Relaxed structures: CaMn2SnO6

In CaMn2SnO6, one Mn atom in 8 (site 2 of 2) was replaced by Mg, Co or Cd. All runs used one cell of 40 atoms, in which the atoms and the lattice relaxed.

CaMn2SnO6 (R3), spin-polarized, relaxed in HSE06:
{"group": "R3", "cell": {"a": 5.257, "c": 14.568}, "sites": [["Ca", "3a", 0, 0, 0.9991], ["Mn", "3a", 0, 0, 0.2708], ["Mn", "3a", 0, 0, 0.7881], ["O", "9b", 0.0014, 0.2973, 0.8712], ["O", "9b", 0.0727, 0.7389, 0.3866], ["Sn", "3a", 0, 0, 0.4793]]}

Mg substituting for Mn (site 2 of 2) in CaMn2SnO6 (R3), 1 in 8, spin-polarized, relaxed in HSE06:
{"group": "R3", "cell": {"a": 10.495, "c": 14.483}, "sites": [["Ca", "3a", 0, 0, 0.9999], ["Ca", "9b", 0.1666, 0.3337, 0.3336], ["Mg", "3a", 0, 0, 0.73], ["Mn", "3a", 0, 0, 0.2117], ["Mn", "9b", 0.1666, 0.3336, 0.5457], ["Mn", "9b", 0.1668, 0.8331, 0.0618], ["O", "9b", 0.0007, 0.8516, 0.1281], ["O", "9b", 0.0018, 0.3525, 0.129], ["O", "9b", 0.0181, 0.8322, 0.4622], ["O", "9b", 0.0368, 0.6668, 0.6134], ["O", "9b", 0.0378, 0.1664, 0.6149], ["O", "9b", 0.1295, 0.4628, 0.6142], ["O", "9b", 0.1669, 0.0368, 0.28], ["O", "9b", 0.1716, 0.6866, 0.4621], ["Sn", "3a", 0, 0, 0.5212], ["Sn", "9b", 0.0011, 0.5009, 0.5196]]}

Mg substituting for Mn (site 2 of 2) in CaMn2SnO6 (R3), 1 in 8, spin-polarized, relaxed in PBEsol:
{"group": "R3", "cell": {"a": 10.512, "c": 14.075}, "sites": [["Ca", "3a", 0, 0, 0.9971], ["Ca", "9b", 0.1665, 0.3339, 0.3295], ["Mg", "3a", 0, 0, 0.7262], ["Mn", "3a", 0, 0, 0.215], ["Mn", "9b", 0.0002, 0.501, 0.2146], ["Mn", "9b", 0.1666, 0.3336, 0.0548], ["O", "9b", 0.004, 0.7095, 0.9539], ["O", "9b", 0.0043, 0.2094, 0.9526], ["O", "9b", 0.0089, 0.8224, 0.4604], ["O", "9b", 0.0096, 0.3525, 0.1267], ["O", "9b", 0.0111, 0.8535, 0.1277], ["O", "9b", 0.0398, 0.1648, 0.6172], ["O", "9b", 0.1715, 0.0437, 0.2864], ["O", "9b", 0.1753, 0.6897, 0.4621], ["Sn", "3a", 0, 0, 0.5161], ["Sn", "9b", 0.0005, 0.5009, 0.5149]]}

Mg substituting for Mn (site 2 of 2) in CaMn2SnO6 (R3), 1 in 8, spin-polarized, relaxed in r2SCAN:
{"group": "R3", "cell": {"a": 10.521, "c": 14.285}, "sites": [["Ca", "3a", 0, 0, 0.9983], ["Ca", "9b", 0.1666, 0.334, 0.3314], ["Mg", "3a", 0, 0, 0.7274], ["Mn", "3a", 0, 0, 0.2135], ["Mn", "9b", 0.1664, 0.833, 0.5469], ["Mn", "9b", 0.1669, 0.3339, 0.0575], ["O", "9b", 0.0023, 0.707, 0.9505], ["O", "9b", 0.0025, 0.2072, 0.9503], ["O", "9b", 0.0056, 0.352, 0.1279], ["O", "9b", 0.0059, 0.852, 0.1279], ["O", "9b", 0.0132, 0.8275, 0.4613], ["O", "9b", 0.0388, 0.165, 0.6164], ["O", "9b", 0.1698, 0.0411, 0.2836], ["O", "9b", 0.1736, 0.6876, 0.462], ["Sn", "3a", 0, 0, 0.5187], ["Sn", "9b", 0.0008, 0.501, 0.5173]]}

Mg substituting for Mn (site 2 of 2) in CaMn2SnO6 (R3), 1 in 8, spin-polarized, relaxed in r2SCAN+rVV10:
{"group": "R3", "cell": {"a": 10.502, "c": 14.186}, "sites": [["Ca", "3a", 0, 0, 0.9974], ["Ca", "9b", 0.1666, 0.3341, 0.3305], ["Mg", "3a", 0, 0, 0.7269], ["Mn", "3a", 0, 0, 0.2137], ["Mn", "9b", 0.1663, 0.8329, 0.5472], ["Mn", "9b", 0.1668, 0.3338, 0.057], ["O", "9b", 0.0026, 0.7076, 0.9513], ["O", "9b", 0.0027, 0.2078, 0.9511], ["O", "9b", 0.0064, 0.3523, 0.1278], ["O", "9b", 0.0065, 0.8522, 0.1277], ["O", "9b", 0.0126, 0.8267, 0.4612], ["O", "9b", 0.0393, 0.1648, 0.6171], ["O", "9b", 0.1701, 0.0415, 0.2842], ["O", "9b", 0.1743, 0.6879, 0.462], ["Sn", "3a", 0, 0, 0.5181], ["Sn", "9b", 0.0008, 0.5009, 0.5166]]}

Co substituting for Mn (site 2 of 2) in CaMn2SnO6 (R3), 1 in 8, spin-polarized, relaxed in HSE06:
{"group": "R3", "cell": {"a": 10.495, "c": 14.511}, "sites": [["Ca", "3a", 0, 0, 0.0003], ["Ca", "9b", 0.168, 0.8318, 0.3342], ["Co", "3a", 0, 0, 0.7315], ["Mn", "3a", 0, 0, 0.2119], ["Mn", "9b", "1/6", 0.3336, 0.5455], ["Mn", "9b", 0.1669, 0.3339, 0.0619], ["O", "9b", 0.0002, 0.7035, 0.9463], ["O", "9b", 0.0004, 0.8515, 0.1281], ["O", "9b", 0.0018, 0.3529, 0.129], ["O", "9b", 0.0182, 0.8321, 0.4622], ["O", "9b", 0.0381, 0.167, 0.6143], ["O", "9b", 0.1298, 0.4628, 0.614], ["O", "9b", 0.1665, 0.0352, 0.2798], ["O", "9b", 0.1713, 0.6856, 0.4621], ["Sn", "3a", 0, 0, 0.5211], ["Sn", "9b", 0.0005, 0.4998, 0.5199]]}

Co substituting for Mn (site 2 of 2) in CaMn2SnO6 (R3), 1 in 8, spin-polarized, relaxed in PBEsol:
{"group": "R3", "cell": {"a": 10.5, "c": 14.015}, "sites": [["Ca", "3a", 0, 0, 0.9948], ["Ca", "9b", 0.1691, 0.3397, 0.3301], ["Co", "3a", 0, 0, 0.7237], ["Mn", "3a", 0, 0, 0.2155], ["Mn", "9b", 0.1656, 0.832, 0.5481], ["Mn", "9b", 0.1669, 0.8328, 0.0541], ["O", "9b", 0.004, 0.2101, 0.9533], ["O", "9b", 0.0059, 0.71, 0.9535], ["O", "9b", 0.0087, 0.3214, 0.4604], ["O", "9b", 0.0088, 0.8217, 0.4602], ["O", "9b", 0.0119, 0.8534, 0.127], ["O", "9b", 0.0434, 0.1645, 0.6191], ["O", "9b", 0.1721, 0.0418, 0.2866], ["O", "9b", 0.1764, 0.1545, 0.7961], ["Sn", "3a", 0, 0, 0.5157], ["Sn", "9b", 0.0003, 0.4996, 0.514]]}

Co substituting for Mn (site 2 of 2) in CaMn2SnO6 (R3), 1 in 8, spin-polarized, relaxed in r2SCAN:
{"group": "R3", "cell": {"a": 10.519, "c": 14.291}, "sites": [["Ca", "3a", 0, 0, 0.9981], ["Ca", "9b", 0.1685, 0.3372, 0.3321], ["Co", "3a", 0, 0, 0.7279], ["Mn", "3a", 0, 0, 0.2135], ["Mn", "9b", 0.1664, 0.8328, 0.5469], ["Mn", "9b", 0.167, 0.3342, 0.0571], ["O", "9b", 0.0022, 0.2073, 0.9505], ["O", "9b", 0.0032, 0.7075, 0.95], ["O", "9b", 0.0055, 0.8519, 0.1276], ["O", "9b", 0.0062, 0.353, 0.128], ["O", "9b", 0.0132, 0.8272, 0.4613], ["O", "9b", 0.0399, 0.1651, 0.6167], ["O", "9b", 0.1694, 0.0391, 0.2834], ["O", "9b", 0.1744, 0.6863, 0.4621], ["Sn", "3a", 0, 0, 0.5186], ["Sn", "9b", 0.0002, 0.4996, 0.5174]]}

Co substituting for Mn (site 2 of 2) in CaMn2SnO6 (R3), 1 in 8, spin-polarized, relaxed in r2SCAN+rVV10:
{"group": "R3", "cell": {"a": 10.502, "c": 14.191}, "sites": [["Ca", "3a", 0, 0, 0.9969], ["Ca", "9b", 0.1684, 0.337, 0.3312], ["Co", "3a", 0, 0, 0.727], ["Mn", "3a", 0, 0, 0.2136], ["Mn", "9b", 0.1663, 0.8327, 0.5472], ["Mn", "9b", 0.1668, 0.334, 0.0569], ["O", "9b", 0.0024, 0.2079, 0.9512], ["O", "9b", 0.0035, 0.708, 0.9507], ["O", "9b", 0.006, 0.852, 0.1274], ["O", "9b", 0.0069, 0.3532, 0.1279], ["O", "9b", 0.0127, 0.8266, 0.4612], ["O", "9b", 0.0402, 0.1648, 0.6174], ["O", "9b", 0.1696, 0.0394, 0.2839], ["O", "9b", 0.175, 0.6866, 0.4622], ["Sn", "3a", 0, 0, 0.518], ["Sn", "9b", 0.0002, 0.4996, 0.5167]]}

Cd substituting for Mn (site 2 of 2) in CaMn2SnO6 (R3), 1 in 8, spin-polarized, relaxed in HSE06:
{"group": "R3", "cell": {"a": 10.539, "c": 14.705}, "sites": [["Ca", "3a", 0, 0, 0.0033], ["Ca", "9b", 0.0022, 0.5015, 0.0016], ["Cd", "3a", 0, 0, 0.731], ["Mn", "3a", 0, 0, 0.2126], ["Mn", "9b", 0.0001, 0.5, 0.7313], ["Mn", "9b", 0.0005, 0.5005, 0.2111], ["O", "9b", 0.0019, 0.8535, 0.1306], ["O", "9b", 0.018, 0.8336, 0.4615], ["O", "9b", 0.0191, 0.3356, 0.4612], ["O", "9b", 0.0318, 0.1681, 0.6089], ["O", "9b", 0.0364, 0.6684, 0.6137], ["O", "9b", 0.1332, 0.4658, 0.6114], ["O", "9b", 0.1572, 0.6851, 0.4622], ["O", "9b", 0.1663, 0.0367, 0.2806], ["Sn", "3a", 0, 0, 0.52], ["Sn", "9b", 0.1671, 0.8323, 0.856]]}

Cd substituting for Mn (site 2 of 2) in CaMn2SnO6 (R3), 1 in 8, spin-polarized, relaxed in PBEsol:
{"group": "R3", "cell": {"a": 10.554, "c": 14.316}, "sites": [["Ca", "3a", 0, 0, 0.002], ["Ca", "9b", 0.0027, 0.502, 0.998], ["Cd", "3a", 0, 0, 0.7306], ["Mn", "3a", 0, 0, 0.2161], ["Mn", "9b", 0.0006, 0.5005, 0.7238], ["Mn", "9b", 0.0008, 0.5016, 0.213], ["O", "9b", 0.0018, 0.7081, 0.9536], ["O", "9b", 0.0028, 0.2049, 0.9488], ["O", "9b", 0.005, 0.3504, 0.1253], ["O", "9b", 0.01, 0.8245, 0.4604], ["O", "9b", 0.0121, 0.8555, 0.1303], ["O", "9b", 0.0335, 0.1673, 0.6106], ["O", "9b", 0.1592, 0.6879, 0.4612], ["O", "9b", 0.1709, 0.044, 0.2874], ["Sn", "3a", 0, 0, 0.5157], ["Sn", "9b", 0.1679, 0.8317, 0.8519]]}

Cd substituting for Mn (site 2 of 2) in CaMn2SnO6 (R3), 1 in 8, spin-polarized, relaxed in r2SCAN:
{"group": "R3", "cell": {"a": 10.564, "c": 14.534}, "sites": [["Ca", "3a", 0, 0, 0.0029], ["Ca", "9b", 0.0025, 0.5018, 0.9998], ["Cd", "3a", 0, 0, 0.7302], ["Mn", "3a", 0, 0, 0.2147], ["Mn", "9b", 0.0002, 0.5002, 0.7267], ["Mn", "9b", 0.0005, 0.5008, 0.212], ["O", "9b", 0.0008, 0.3496, 0.1267], ["O", "9b", 0.0014, 0.2026, 0.9467], ["O", "9b", 0.0071, 0.8541, 0.1307], ["O", "9b", 0.0141, 0.8297, 0.4609], ["O", "9b", 0.0325, 0.1672, 0.6099], ["O", "9b", 0.0383, 0.6667, 0.617], ["O", "9b", 0.158, 0.686, 0.4616], ["O", "9b", 0.1694, 0.0414, 0.2845], ["Sn", "3a", 0, 0, 0.5179], ["Sn", "9b", 0.1672, 0.8318, 0.8541]]}

Cd substituting for Mn (site 2 of 2) in CaMn2SnO6 (R3), 1 in 8, spin-polarized, relaxed in r2SCAN+rVV10:
{"group": "R3", "cell": {"a": 10.545, "c": 14.433}, "sites": [["Ca", "3a", 0, 0, 0.0024], ["Ca", "9b", 0.0026, 0.5019, 0.9989], ["Cd", "3a", 0, 0, 0.7303], ["Mn", "3a", 0, 0, 0.2151], ["Mn", "9b", 0.0004, 0.5003, 0.7261], ["Mn", "9b", 0.0006, 0.501, 0.2122], ["O", "9b", 0.0003, 0.7058, 0.9512], ["O", "9b", 0.0014, 0.3498, 0.1264], ["O", "9b", 0.0018, 0.2032, 0.9474], ["O", "9b", 0.008, 0.8544, 0.1307], ["O", "9b", 0.0135, 0.8288, 0.4608], ["O", "9b", 0.0328, 0.1671, 0.6104], ["O", "9b", 0.158, 0.6862, 0.4613], ["O", "9b", 0.1697, 0.0421, 0.2853], ["Sn", "3a", 0, 0, 0.5174], ["Sn", "9b", 0.1673, 0.8318, 0.8534]]}
